Relaxed structures: NiSi

A uniaxial stress strained NiSi along [111]. Positive strain is tensile. The atoms and the rest of the lattice relaxed, so that the only stress is the imposed one.

NiSi (P213), -2.4% uniaxial strain along [111], relaxed in r2SCAN (our DFT code):
{"group": "R3", "cell": {"a": 6.369, "c": 7.548}, "sites": [["Ni", "3a", 0, 0, 0.1001], ["Ni", "9b", 0.0958, 0.6983, 0.2994], ["Si", "3a", 0, 0, 0.4053], ["Si", "9b", 0.0363, 0.2709, 0.8654]]}

NiSi (P213), -2.4% uniaxial strain along [111], relaxed in PBEsol (our DFT code):
{"group": "R3", "cell": {"a": 6.373, "c": 7.553}, "sites": [["Ni", "3a", 0, 0, 0.1002], ["Ni", "9b", 0.0963, 0.6991, 0.2994], ["Si", "3a", 0, 0, 0.4056], ["Si", "9b", 0.037, 0.2704, 0.8653]]}

NiSi (P213), -2.4% uniaxial strain along [111], relaxed in AM05 (VASP):
{"group": "R3", "cell": {"a": 6.36, "c": 7.538}, "sites": [["Ni", "3a", 0, 0, 0.1001], ["Ni", "9b", 0.0961, 0.6988, 0.2994], ["Si", "3a", 0, 0, 0.4054], ["Si", "9b", 0.0367, 0.2705, 0.8654]]}

NiSi (P213), -2.4% uniaxial strain along [111], relaxed in HSEsol (our DFT code):
{"group": "R3", "cell": {"a": 6.319, "c": 7.489}, "sites": [["Ni", "3a", 0, 0, 0.1015], ["Ni", "9b", 0.0948, 0.6964, 0.299], ["Si", "3a", 0, 0, 0.4058], ["Si", "9b", 0.0361, 0.2706, 0.8652]]}

NiSi (P213), -2.4% uniaxial strain along [111], relaxed in HSE06 (our DFT code):
{"group": "R3", "cell": {"a": 6.366, "c": 7.545}, "sites": [["Ni", "3a", 0, 0, 0.102], ["Ni", "9b", 0.0947, 0.6957, 0.2988], ["Si", "3a", 0, 0, 0.4057], ["Si", "9b", 0.0362, 0.2707, 0.8653]]}

NiSi (P213), -2.4% uniaxial strain along [111], relaxed in LDA (SIESTA):
{"group": "R3", "cell": {"a": 6.317, "c": 7.486}, "sites": [["Ni", "3a", 0, 0, 0.0996], ["Ni", "9b", 0.0961, 0.6997, 0.2996], ["Si", "3a", 0, 0, 0.4061], ["Si", "9b", 0.0373, 0.2709, 0.8652]]}

NiSi (P213), -1.2% uniaxial strain along [111], relaxed in r2SCAN (our DFT code):
{"group": "R3", "cell": {"a": 6.34, "c": 7.641}, "sites": [["Ni", "3a", 0, 0, 0.1007], ["Ni", "9b", 0.0978, 0.6983, 0.2995], ["Si", "3a", 0, 0, 0.404], ["Si", "9b", 0.037, 0.2697, 0.8656]]}

NiSi (P213), -1.2% uniaxial strain along [111], relaxed in PBEsol (our DFT code):
{"group": "R3", "cell": {"a": 6.345, "c": 7.646}, "sites": [["Ni", "3a", 0, 0, 0.1006], ["Ni", "9b", 0.0981, 0.6989, 0.2995], ["Si", "3a", 0, 0, 0.4044], ["Si", "9b", 0.0376, 0.2696, 0.8655]]}

NiSi (P213), -1.2% uniaxial strain along [111], relaxed in AM05 (VASP):
{"group": "R3", "cell": {"a": 6.332, "c": 7.631}, "sites": [["Ni", "3a", 0, 0, 0.1006], ["Ni", "9b", 0.098, 0.6987, 0.2995], ["Si", "3a", 0, 0, 0.4042], ["Si", "9b", 0.0373, 0.2696, 0.8656]]}

NiSi (P213), -1.2% uniaxial strain along [111], relaxed in HSEsol (our DFT code):
{"group": "R3", "cell": {"a": 6.29, "c": 7.581}, "sites": [["Ni", "3a", 0, 0, 0.1023], ["Ni", "9b", 0.097, 0.6964, 0.2989], ["Si", "3a", 0, 0, 0.4042], ["Si", "9b", 0.0371, 0.2695, 0.8656]]}

NiSi (P213), -1.2% uniaxial strain along [111], relaxed in HSE06 (our DFT code):
{"group": "R3", "cell": {"a": 6.337, "c": 7.638}, "sites": [["Ni", "3a", 0, 0, 0.1028], ["Ni", "9b", 0.0967, 0.6957, 0.2988], ["Si", "3a", 0, 0, 0.4042], ["Si", "9b", 0.037, 0.2695, 0.8656]]}

NiSi (P213), -1.2% uniaxial strain along [111], relaxed in LDA (SIESTA):
{"group": "R3", "cell": {"a": 6.289, "c": 7.578}, "sites": [["Ni", "3a", 0, 0, 0.1], ["Ni", "9b", 0.0982, 0.6996, 0.2997], ["Si", "3a", 0, 0, 0.4048], ["Si", "9b", 0.038, 0.27, 0.8654]]}

NiSi (P213), +1.2% uniaxial strain along [111], relaxed in r2SCAN (our DFT code):
{"group": "R3", "cell": {"a": 6.29, "c": 7.826}, "sites": [["Ni", "3a", 0, 0, 0.8983], ["Ni", "9b", 0.0316, 0.7669, 0.3669], ["Si", "3a", 0, 0, 0.5976], ["Si", "9b", 0.1032, 0.3987, 0.8011]]}

NiSi (P213), +1.2% uniaxial strain along [111], relaxed in AM05 (VASP):
{"group": "R3", "cell": {"a": 6.282, "c": 7.817}, "sites": [["Ni", "3a", 0, 0, 0.8987], ["Ni", "9b", 0.0319, 0.767, 0.3668], ["Si", "3a", 0, 0, 0.5974], ["Si", "9b", 0.1032, 0.3984, 0.8012]]}

NiSi (P213), +1.2% uniaxial strain along [111], relaxed in HSEsol (our DFT code):
{"group": "R3", "cell": {"a": 6.241, "c": 7.765}, "sites": [["Ni", "3a", 0, 0, 0.8967], ["Ni", "9b", 0.0294, 0.7656, 0.3675], ["Si", "3a", 0, 0, 0.5976], ["Si", "9b", 0.1032, 0.3984, 0.8011]]}

NiSi (P213), +1.2% uniaxial strain along [111], relaxed in HSE06 (our DFT code):
{"group": "R3", "cell": {"a": 6.288, "c": 7.823}, "sites": [["Ni", "3a", 0, 0, 0.8961], ["Ni", "9b", 0.0286, 0.7652, 0.3677], ["Si", "3a", 0, 0, 0.5976], ["Si", "9b", 0.1032, 0.3985, 0.8011]]}

NiSi (P213), +1.2% uniaxial strain along [111], relaxed in LDA (SIESTA):
{"group": "R3", "cell": {"a": 6.238, "c": 7.763}, "sites": [["Ni", "3a", 0, 0, 0.8994], ["Ni", "9b", 0.0328, 0.7677, 0.3666], ["Si", "3a", 0, 0, 0.5968], ["Si", "9b", 0.1036, 0.398, 0.8013]]}

NiSi (P213), +2.4% uniaxial strain along [111], relaxed in r2SCAN (our DFT code):
{"group": "R3", "cell": {"a": 6.265, "c": 7.919}, "sites": [["Ni", "3a", 0, 0, 0.898], ["Ni", "9b", 0.0316, 0.7677, 0.3668], ["Si", "3a", 0, 0, 0.5982], ["Si", "9b", 0.1043, 0.3994, 0.8012]]}

NiSi (P213), +2.4% uniaxial strain along [111], relaxed in AM05 (VASP):
{"group": "R3", "cell": {"a": 6.258, "c": 7.909}, "sites": [["Ni", "3a", 0, 0, 0.8985], ["Ni", "9b", 0.0319, 0.7679, 0.3666], ["Si", "3a", 0, 0, 0.5979], ["Si", "9b", 0.1041, 0.399, 0.8013]]}

NiSi (P213), +2.4% uniaxial strain along [111], relaxed in HSEsol (our DFT code):
{"group": "R3", "cell": {"a": 6.216, "c": 7.857}, "sites": [["Ni", "3a", 0, 0, 0.8962], ["Ni", "9b", 0.0294, 0.7666, 0.3674], ["Si", "3a", 0, 0, 0.5985], ["Si", "9b", 0.1044, 0.3991, 0.8011]]}

NiSi (P213), +2.4% uniaxial strain along [111], relaxed in HSE06 (our DFT code):
{"group": "R3", "cell": {"a": 6.264, "c": 7.916}, "sites": [["Ni", "3a", 0, 0, 0.8955], ["Ni", "9b", 0.0286, 0.7661, 0.3676], ["Si", "3a", 0, 0, 0.5984], ["Si", "9b", 0.1045, 0.3992, 0.8011]]}

NiSi (P213), +2.4% uniaxial strain along [111], relaxed in LDA (SIESTA):
{"group": "R3", "cell": {"a": 6.214, "c": 7.855}, "sites": [["Ni", "3a", 0, 0, 0.8993], ["Ni", "9b", 0.0327, 0.7686, 0.3663], ["Si", "3a", 0, 0, 0.5973], ["Si", "9b", 0.1045, 0.3985, 0.8015]]}

NiSi (P213), +2.4% uniaxial strain along [111], other dimensions held, relaxed in r2SCAN (our DFT code):
{"group": "R3", "cell": {"a": 6.314, "c": 7.919}, "sites": [["Ni", "3a", 0, 0, 0.8978], ["Ni", "9b", 0.031, 0.767, 0.367], ["Si", "3a", 0, 0, 0.5978], ["Si", "9b", 0.1039, 0.399, 0.8012]]}

NiSi (P213), +2.4% uniaxial strain along [111], other dimensions held, relaxed in PBEsol (our DFT code):
{"group": "R3", "cell": {"a": 6.319, "c": 7.925}, "sites": [["Ni", "3a", 0, 0, 0.8985], ["Ni", "9b", 0.0314, 0.7671, 0.3667], ["Si", "3a", 0, 0, 0.5972], ["Si", "9b", 0.1037, 0.3982, 0.8014]]}

NiSi (P213), +2.4% uniaxial strain along [111], other dimensions held, relaxed in AM05 (VASP):
{"group": "R3", "cell": {"a": 6.306, "c": 7.909}, "sites": [["Ni", "3a", 0, 0, 0.8983], ["Ni", "9b", 0.0314, 0.7672, 0.3668], ["Si", "3a", 0, 0, 0.5975], ["Si", "9b", 0.1037, 0.3986, 0.8013]]}

NiSi (P213), +2.4% uniaxial strain along [111], other dimensions held, relaxed in HSEsol (our DFT code):
{"group": "R3", "cell": {"a": 6.265, "c": 7.857}, "sites": [["Ni", "3a", 0, 0, 0.8956], ["Ni", "9b", 0.0283, 0.7655, 0.3677], ["Si", "3a", 0, 0, 0.5979], ["Si", "9b", 0.1039, 0.3986, 0.8012]]}

NiSi (P213), +2.4% uniaxial strain along [111], other dimensions held, relaxed in HSE06 (our DFT code):
{"group": "R3", "cell": {"a": 6.312, "c": 7.916}, "sites": [["Ni", "3a", 0, 0, 0.8948], ["Ni", "9b", 0.0272, 0.7649, 0.3679], ["Si", "3a", 0, 0, 0.5978], ["Si", "9b", 0.104, 0.3986, 0.8012]]}

NiSi (P213), +2.4% uniaxial strain along [111], other dimensions held, relaxed in LDA (SIESTA):
{"group": "R3", "cell": {"a": 6.263, "c": 7.855}, "sites": [["Ni", "3a", 0, 0, 0.899], ["Ni", "9b", 0.0321, 0.7678, 0.3666], ["Si", "3a", 0, 0, 0.5969], ["Si", "9b", 0.1042, 0.3981, 0.8015]]}
